Relaxed structures: MnPt5Ni6

Films of MnPt5Ni6 with (010) faces were cut to different thicknesses. Each has the bulk's composition, and bare surfaces. Indices refer to the conventional cell of the ordered crystal (Cmmm). On the tetragonal axes of the simpler crystal in which Mn and Pt aren't told apart, (010) is of the type {110}. The in-plane lattice was held at the bulk's, and all atoms relaxed.

MnPt5Ni6 (Cmmm), spin-polarized, relaxed in r2SCAN (doubtful):
{"group": "Cmmm", "cell": {"a": 3.781, "b": 11.352, "c": 7.266}, "sites": [["Mn", "2a", 0, 0, 0], ["Ni", "4l", 0, 0.5, 0.2509], ["Ni", "8n", 0, 0.1662, 0.2487], ["Pt", "2d", 0, 0, 0.5], ["Pt", "4i", 0, 0.3378, 0], ["Pt", "4j", 0, 0.3341, 0.5]]}

The (010) surface of MnPt5Ni6 (Cmmm), 5.6 Å film, spin-polarized, relaxed in PBEsol:
12
Lattice="7.1947 0 0 0 3.7456 0 0 0 16.7309" pbc="T T F"
Pt 3.597 0 6.499
Pt 0 0 6.595
Ni 1.764 1.873 6.649
Ni 5.43 1.873 6.649
Ni 1.801 0 8.365
Ni 5.393 0 8.365
Mn 0 1.873 8.365
Pt 3.597 1.873 8.365
Pt 0 0 10.136
Ni 1.764 1.873 10.082
Ni 5.43 1.873 10.082
Pt 3.597 0 10.232

The (010) surface of MnPt5Ni6 (Cmmm), 5.6 Å film, spin-polarized, relaxed in r2SCAN (doubtful):
12
Lattice="7.2671 0 0 0 3.7801 0 0 0 16.7309" pbc="T T F"
Pt 3.634 0 6.481
Ni 1.822 1.89 6.533
Ni 5.445 1.89 6.533
Pt 0 0 6.566
Ni 1.839 0 8.365
Ni 5.428 0 8.365
Mn 0 1.89 8.365
Pt 3.634 1.89 8.365
Pt 0 0 10.165
Pt 3.634 0 10.249
Ni 1.822 1.89 10.198
Ni 5.445 1.89 10.198

The (010) surface of MnPt5Ni6 (Cmmm), 11.2 Å film, spin-polarized, relaxed in PBEsol:
24
Lattice="7.1947 0 0 0 3.7456 0 0 0 22.3425" pbc="T T F"
Pt 3.597 0 6.476
Pt 0 0 6.585
Ni 1.765 1.873 6.637
Ni 5.43 1.873 6.637
Ni 1.801 0 8.35
Ni 5.393 0 8.35
Mn 0 1.873 8.374
Pt 3.597 1.873 8.357
Pt 0 0 10.174
Pt 3.597 0 10.228
Ni 1.776 1.873 10.227
Ni 5.419 1.873 10.227
Ni 1.776 0 12.115
Ni 5.419 0 12.115
Pt 3.597 1.873 12.114
Pt 0 1.873 12.168
Mn 0 0 13.968
Pt 3.597 0 13.985
Ni 1.801 1.873 13.993
Ni 5.393 1.873 13.993
Ni 1.765 0 15.705
Ni 5.43 0 15.705
Pt 0 1.873 15.757
Pt 3.597 1.873 15.867

The (010) surface of MnPt5Ni6 (Cmmm), 11.2 Å film, spin-polarized, relaxed in r2SCAN (doubtful):
24
Lattice="7.2671 0 0 0 3.7801 0 0 0 22.3425" pbc="T T F"
Pt 3.634 0 6.431
Pt 0 0 6.523
Ni 1.788 1.89 6.598
Ni 5.479 1.89 6.598
Ni 1.828 0 8.299
Ni 5.439 0 8.299
Pt 3.634 1.89 8.333
Mn 0 1.89 8.358
Pt 0 0 10.174
Pt 3.634 0 10.215
Ni 1.804 1.89 10.237
Ni 5.463 1.89 10.237
Ni 1.804 0 12.106
Ni 5.463 0 12.106
Pt 3.634 1.89 12.127
Pt 0 1.89 12.168
Mn 0 0 13.985
Pt 3.634 0 14.01
Ni 1.828 1.89 14.044
Ni 5.439 1.89 14.044
Ni 1.788 0 15.744
Ni 5.479 0 15.744
Pt 0 1.89 15.82
Pt 3.634 1.89 15.911

The (010) surface of MnPt5Ni6 (Cmmm), 16.8 Å film, spin-polarized, relaxed in PBEsol:
36
Lattice="7.1947 0 0 0 3.7456 0 0 0 27.9541" pbc="T T F"
Pt 3.597 0 6.478
Pt 0 0 6.587
Ni 1.762 1.873 6.638
Ni 5.432 1.873 6.638
Ni 1.8 0 8.349
Ni 5.395 0 8.349
Mn 0 1.873 8.374
Pt 3.597 1.873 8.355
Pt 0 0 10.172
Pt 3.597 0 10.22
Ni 1.772 1.873 10.227
Ni 5.422 1.873 10.227
Ni 1.777 0 12.113
Ni 5.418 0 12.113
Pt 3.597 1.873 12.101
Pt 0 1.873 12.17
Mn 0 0 13.977
Pt 3.597 0 13.977
Ni 1.797 1.873 13.977
Ni 5.398 1.873 13.977
Ni 1.777 0 15.841
Ni 5.418 0 15.841
Pt 0 1.873 15.784
Pt 3.597 1.873 15.853
Pt 3.597 0 17.735
Ni 1.772 1.873 17.727
Ni 5.422 1.873 17.727
Pt 0 0 17.782
Ni 1.8 0 19.605
Ni 5.395 0 19.605
Mn 0 1.873 19.58
Pt 3.597 1.873 19.599
Ni 1.762 1.873 21.316
Ni 5.432 1.873 21.316
Pt 0 0 21.367
Pt 3.597 0 21.476

The (010) surface of MnPt5Ni6 (Cmmm), 16.8 Å film, spin-polarized, relaxed in r2SCAN (doubtful):
36
Lattice="7.2671 0 0 0 3.7801 0 0 0 27.9541" pbc="T T F"
Pt 3.634 0 6.399
Pt 0 0 6.489
Ni 1.784 1.89 6.571
Ni 5.483 1.89 6.571
Ni 1.826 0 8.27
Ni 5.441 0 8.27
Mn 0 1.89 8.332
Pt 3.634 1.89 8.293
Pt 0 0 10.147
Pt 3.634 0 10.174
Ni 1.806 1.89 10.21
Ni 5.461 1.89 10.21
Ni 1.806 0 12.094
Ni 5.461 0 12.094
Pt 0 1.89 12.143
Pt 3.634 1.89 12.086
Mn 0 0 13.977
Pt 3.634 0 13.977
Ni 1.83 1.89 13.977
Ni 5.437 1.89 13.977
Pt 0 1.89 15.811
Ni 1.806 0 15.86
Ni 5.461 0 15.86
Pt 3.634 1.89 15.868
Ni 1.806 1.89 17.744
Ni 5.461 1.89 17.744
Pt 0 0 17.807
Pt 3.634 0 17.78
Mn 0 1.89 19.622
Ni 1.826 0 19.684
Ni 5.441 0 19.684
Pt 3.634 1.89 19.661
Ni 1.784 1.89 21.383
Ni 5.483 1.89 21.383
Pt 0 0 21.465
Pt 3.634 0 21.555
